Ga2Al2B3P7 (Imm2)

Ga2Al2B3P7 was built from Ga2Al5P7 (Imm2; itself made from AlP by substitution) by replacing 60% of the Al by In in an ordered pattern, then replacing In by B.

PBEsol: plane-wave DFT, gave the structure
HSE06: hybrid DFT, relaxed for itself
SevenNet-0: machine-learned potential, relaxed for itself

Computing times, on virtual CPUs of a shared Intel Xeon server
Method | k-points | One run
PBEsol | 7×7×7 | 2.9 min on 2 CPUs
r2SCAN | 7×7×7 | 3.7 min on 1 CPU
PBE0 | 4×4×4 | 4.9 min on 2 CPUs
HSE06 | 7×7×7 | 4.9 min on 12 CPUs
SevenNet-0 | n/a | under 1 s on 1 CPU
One run is the wall time to compute the 14-atom cell from scratch, at fixed geometry with those k-points, plus any analysis of its bands, orbitals and charges, which differs between methods. Semilocal runs correct the energies, forces and stresses of PBE0 for a coarse k-mesh, and a single run's time leaves them out.

The formation energy's elemental references include orthorhombic P.

{"space_group": "Imm2 (No. 44)", "abc_angstrom": [3.522, 24.683, 5.199], "angles": [90, 90, 90], "sites": [["B", "4d", 0, 0.3627, 0.0028], ["Al", "4d", 0, 0.0717, 0.9987], ["B", "2b", 0.5, 0, 0.4995], ["P", "4d", 0, 0.1429, 0.2965], ["P", "4d", 0, 0.4314, 0.2067], ["P", "2a", 0, 0, 0.2916], ["P", "4d", 0, 0.2971, 0.2219], ["Ga", "4d", 0, 0.2143, 0.0029]]}

Property | PBEsol | HSE06 | SevenNet-0
Band gap (eV) | 0.48 | 1.27 | n/a
Formation energy (eV/atom) | −0.282 | −0.357 | −0.304
Volume per atom (Å³) | 16.14 | 16.27 | 16.48
Bulk modulus (GPa) | n/a | n/a | 97

In PBEsol the gap is nearly direct; the valence edge is mainly P p. PBE0 typically makes a semiconductor's gap 0.5 eV too wide. The hybrid PBE0 in a DFT program disagrees on the band gap, giving 1.98 eV.

At 0 K, PBEsol finds no imaginary vibration at the zone centre.